Cd4CuGaO6 (P2/m)

Cd4CuGaO6 was derived from Mg4CuGaO6 (P2/m; itself made from Mg2ZnO3 by substitution) by replacing Mg by Cd.

We optimised the atoms and lattice with plane-wave PBEsol in VASP, keeping the symmetry. For comparison we relaxed it with the machine-learned potential SevenNet-l3i5.

Computing times, on virtual CPUs of a shared server
Method | k-points | One run
PBEsol (VASP) | 6×10×4 | 3.9 min on 4 CPUs
r2SCAN (VASP) | 6×10×4 | 8.2 min on 8 CPUs
SevenNet-l3i5 | n/a | 1.4 s on 1 CPU
One run is the wall time to compute the 12-atom cell from scratch, at fixed geometry with those k-points, plus any analysis of its bands, orbitals and charges, which differs between methods.

A machine-learned potential finds that this structure, once disturbed, distorts and gains at least 28 meV per atom. The density of states is a broadened average over interpolated bands, and can be 20% or more from the value at the Fermi level itself. The orbitals' densities at the program's own Fermi level add up to more than the PBEsol density of states. Two such values in three are over 10% too low, and some by half.

data_Cd4CuGaO6
_symmetry_space_group_name_H-M 'P2/m'
_symmetry_Int_Tables_number 10
_cell_length_a 5.553
_cell_length_b 3.285
_cell_length_c 7.979
_cell_angle_alpha 90
_cell_angle_beta 94.12
_cell_angle_gamma 90
loop_
_atom_site_label
_atom_site_fract_x
_atom_site_fract_y
_atom_site_fract_z
O1 0.7683 0.5 0.1611
O2 0.32 0 0.1255
O3 0 0 0.5
O4 0.5 0.5 0.5
Cd1 0.1436 0.5 0.3149
Cd2 0.6488 0 0.3334
Cu1 0 0 0
Ga1 0.5 0.5 0

At 0 K, SevenNet-l3i5 finds it unstable against strain.

Method | Formation energy (eV/atom) | Volume per atom (Å³) | Density of states within 0.4 eV of E_F (states/eV per atom)
PBEsol | −1.056 | 12.10 | 0.14
SevenNet-l3i5 | −0.987 | 12.71 | n/a

It has no band gap in PBEsol, and the states at the Fermi level are mainly Cu d and O p. Local-orbital LDA in the program SIESTA disagrees on the formation energy, giving −1.338 eV/atom.